Relaxed structures: Fe4Co3Ni

One point defect at a time was put into Fe4Co3Ni: Co vacancy (site 1 of 2); Ni vacancy. The perfect cell has 32 atoms. Its lattice was held, and the atoms relaxed.

A neutral Co vacancy (site 1 of 2) in Fe4Co3Ni (I4/mmm), 32-atom cell, spin-polarized, relaxed in PBE:
{"group": "I4/mmm", "cell": {"a": 5.707, "c": 22.669}, "sites": [["Co", "2b", 0, 0, 0.5], ["Co", "4d", 0, 0.5, 0.25], ["Co", "4e", 0, 0, 0.1267], ["Co", "4e", 0, 0, 0.379], ["Co", "8g", 0, 0.5, 0.1235], ["Fe", "16m", 0.2409, 0.2409, 0.0607], ["Fe", "16m", 0.2443, 0.2443, 0.3139], ["Ni", "4c", 0, 0.5, 0], ["Ni", "4e", 0, 0, 0.2452]]}

A neutral Ni vacancy in Fe4Co3Ni (I4/mmm), 32-atom cell, spin-polarized, relaxed in PBE:
{"group": "I4/mmm", "cell": {"a": 5.707, "c": 22.669}, "sites": [["Co", "4c", 0, 0.5, 0], ["Co", "4e", 0, 0, 0.1264], ["Co", "4e", 0, 0, 0.2496], ["Co", "4e", 0, 0, 0.3791], ["Co", "8g", 0, 0.5, 0.1241], ["Fe", "16m", 0.2394, 0.2394, 0.0602], ["Fe", "16m", 0.2476, 0.2476, 0.3139], ["Ni", "2b", 0, 0, 0.5], ["Ni", "4d", 0, 0.5, 0.25]]}
